Relaxed structures: SnSe

A uniaxial stress strained SnSe along [100]. Positive strain is tensile. The atoms and the rest of the lattice relaxed, so that the only stress is the imposed one.

SnSe (Cmcm), -1% uniaxial strain along [100], relaxed in rev-vdW-DF2 (VASP):
{"group": "Cmcm", "cell": {"a": 4.222, "b": 11.764, "c": 4.297}, "sites": [["Se", "4c", 0, 0.3584, 0.25], ["Sn", "4c", 0, 0.1251, 0.25]]}

SnSe (Cmcm), -2% uniaxial strain along [100], relaxed in rev-vdW-DF2 (VASP):
{"group": "Cmcm", "cell": {"a": 4.18, "b": 11.769, "c": 4.322}, "sites": [["Se", "4c", 0, 0.3583, 0.25], ["Sn", "4c", 0, 0.1249, 0.25]]}

SnSe (Cmcm), -3% uniaxial strain along [100], relaxed in rev-vdW-DF2 (VASP):
{"group": "Cmcm", "cell": {"a": 4.137, "b": 11.775, "c": 4.348}, "sites": [["Se", "4c", 0, 0.3581, 0.25], ["Sn", "4c", 0, 0.1247, 0.25]]}

SnSe (Cmcm), -3% uniaxial strain along [100], other dimensions held, relaxed in rev-vdW-DF2 (VASP):
{"group": "Cmcm", "cell": {"a": 4.137, "b": 11.759, "c": 4.272}, "sites": [["Se", "4c", 0, 0.3569, 0.25], ["Sn", "4c", 0, 0.1228, 0.25]]}
